Orthorhombic Cd5Sn3S8 from first principles

This crystal was derived from Pb5Sn3S8 (Pmm2; itself made from PbS by substitution) by replacing Pb by Cd.

How was it computed?
r2SCAN: meta-GGA DFT (VASP), gave the structure
PBEsol: plane-wave DFT (GPAW), relaxed for itself
PET-OMat-S: machine-learned potential, relaxed for itself

Computing times, on virtual CPUs of a shared AMD EPYC server
Method | k-points | One run
r2SCAN (VASP) | 7×2×3 | not given
r2SCAN (GPAW) | 7×2×3 | 10 min on 8 CPUs
PBEsol (GPAW) | 7×2×3 | 3.3 min on 4 CPUs
SCAN (VASP) | 7×2×3 | not given
SCAN+rVV10 (VASP) | 7×2×3 | not given
revM06 (VASP) | 4×1×2 | not given
HSE06 (VASP) | 4×1×2 | not given
PET-OMat-S | n/a | under 1 s on 1 CPU
One run is the wall time to compute the 16-atom cell from scratch, at fixed geometry with those k-points, plus any analysis of its bands, orbitals and charges, which differs between methods.

The formation energy's elemental references include the S8 molecule.

What does the calculation predict?
Property | Method and value
Formation energy (eV/atom) | r2SCAN gives −0.579, PBEsol gives −0.507, PET-OMat-S gives −0.467
Volume per atom (Å³) | r2SCAN gives 21.99, PBEsol gives 21.14, PET-OMat-S gives 22.42
Bulk modulus (GPa) | PET-OMat-S gives 60

It has no band gap in r2SCAN.

What is known of its stability?
At 0 K, PET-OMat-S finds no imaginary vibration in a supercell of 32 atoms.

Where are the atoms?
Orthorhombic, Pmm2 (No. 25), with a = 3.952 Å, b = 11.301 Å, c = 7.878 Å
S 2g (0, 0.2447, 0.513), 1d (1/2, 1/2, 0.265), 2g (0, 0.2420, 0.985), 1c (1/2, 0, 0.749), 1d (1/2, 1/2, 0.737), 1c (1/2, 0, 0.251)
Sn 2h (1/2, 0.2458, 0.255), 1b (0, 1/2, 0.993)
Cd 1a (0, 0, 0.995), 2h (1/2, 0.2446, 0.750), 1b (0, 1/2, 0.500), 1a (0, 0, 0.506)

Cd has 6 S at 2.70 to 2.89 Å; Sn has 6 S at 2.78 to 2.92 Å.